Relaxed structures: CaYAgS3

One point defect at a time was put into CaYAgS3: Ca-on-Y antisite; Ag vacancy. The perfect cell has 24 atoms. Its lattice was held, and the atoms relaxed.

CaYAgS3 (P21/m), relaxed in r2SCAN:
{"group": "P2_1/m", "cell": {"a": 7.4, "b": 3.938, "c": 9.514, "beta": 105.3}, "sites": [["Ag", "2e", 0.1107, 0.25, 0.0838], ["Ca", "2e", 0.2734, 0.25, 0.8007], ["S", "2e", 0.0398, 0.25, 0.3268], ["S", "2e", 0.3056, 0.75, 0.0409], ["S", "2e", 0.4318, 0.75, 0.641], ["Y", "2e", 0.2999, 0.75, 0.3454]]}

A neutral Ca-on-Y antisite in CaYAgS3 (P21/m), 24-atom cell, relaxed in r2SCAN:
24
Lattice="0 -7.8752 0 7.3978 -3.9376 -0.1809 -2.2851 3.9376 9.2351" pbc="T T T"
S 2.181 -6.909 0.351
S 2.181 -2.935 0.351
Ag 0.711 -4.922 0.681
Ag 0.639 -0.984 0.654
Ca 4.94 -6.891 1.807
Ca 4.94 -2.953 1.807
S -0.418 -4.922 2.976
S -0.432 -0.984 2.963
S 3.372 -4.922 3.125
Y 1.449 -6.889 3.163
Y 1.449 -2.955 3.163
S 3.4 -0.984 3.217
S 1.728 -6.926 5.84
Ca 3.708 -4.922 5.837
S 1.728 -2.918 5.84
Y 3.702 -0.984 5.915
S 5.595 -6.943 6.145
S 5.595 -2.901 6.145
Ca 0.215 -4.922 7.238
Ca 0.141 -0.984 7.202
Ag 4.358 -6.829 8.325
Ag 4.358 -3.015 8.325
S 2.946 -0.984 8.732
S 2.871 -4.922 8.849

A neutral Ca-on-Y antisite in CaYAgS3 (P21/m), 24-atom cell, relaxed in PBEsol:
24
Lattice="0 -7.7686 0 7.5154 -3.8843 -0.0041 -2.1115 3.8843 8.7922" pbc="T T T"
S 2.072 -6.798 0.221
S 2.072 -2.913 0.221
Ag 0.61 -4.855 0.729
Ag 0.623 -0.971 0.734
Ca 5.373 -6.799 2.125
Ca 5.373 -2.912 2.125
Y 1.668 -6.789 3.014
S 3.558 -4.855 3.019
Y 1.668 -2.922 3.014
S -0.222 -4.855 3.108
S -0.236 -0.971 3.086
S 3.566 -0.971 3.082
S 1.813 -6.835 5.705
S 5.661 -6.844 5.707
S 1.813 -2.876 5.705
S 5.661 -2.867 5.707
Ca 3.735 -4.855 5.764
Y 3.741 -0.971 5.797
Ca 0.045 -4.855 6.638
Ca -0.017 -0.971 6.608
Ag 4.77 -6.793 8.03
Ag 4.77 -2.917 8.03
S 3.349 -0.971 8.599
S 3.378 -4.855 8.691

A neutral Ag vacancy in CaYAgS3 (P21/m), 24-atom cell, relaxed in r2SCAN:
23
Lattice="0 -7.8752 0 7.3978 -3.9376 -0.1809 -2.2851 3.9376 9.2351" pbc="T T T"
S 2.08 -6.84 0.309
S 2.08 -3.004 0.309
Ag 0.609 -0.984 0.673
Ca 4.936 -6.912 1.76
Ca 4.936 -2.932 1.76
S -0.447 -4.922 2.836
S -0.451 -0.984 2.993
Y 1.389 -6.854 3.073
Y 1.389 -2.99 3.073
S 3.376 -4.922 3.19
S 3.355 -0.984 3.187
S 1.709 -6.905 5.825
S 1.709 -2.939 5.825
Y 3.641 -4.922 5.907
Y 3.685 -0.984 5.922
S 5.532 -6.872 6.073
S 5.532 -2.972 6.073
Ca 0.195 -4.922 7.323
Ca 0.116 -0.984 7.336
Ag 4.69 -6.61 8.505
Ag 4.69 -3.234 8.505
S 2.878 -4.922 8.688
S 3.175 -0.984 8.706

A neutral Ag vacancy in CaYAgS3 (P21/m), 24-atom cell, relaxed in PBEsol:
23
Lattice="0 -7.7686 0 7.5154 -3.8843 -0.0041 -2.1115 3.8843 8.7922" pbc="T T T"
S 1.967 -6.742 0.182
S 1.967 -2.969 0.182
Ag 0.547 -0.971 0.7
Ca 5.356 -6.822 2.093
Ca 5.356 -2.889 2.093
Y 1.602 -6.764 2.922
S -0.245 -4.855 2.94
Y 1.602 -2.947 2.922
S 3.554 -4.855 3.058
S -0.253 -0.971 3.082
S 3.531 -0.971 3.065
S 1.848 -6.815 5.671
S 5.649 -6.786 5.737
S 1.848 -2.895 5.671
S 5.649 -2.924 5.737
Y 3.743 -4.855 5.789
Y 3.796 -0.971 5.799
Ca 0.133 -4.855 6.814
Ca 0.036 -0.971 6.762
Ag 4.942 -6.532 8.194
Ag 4.942 -3.179 8.194
S 3.19 -4.855 8.526
S 3.512 -0.971 8.55
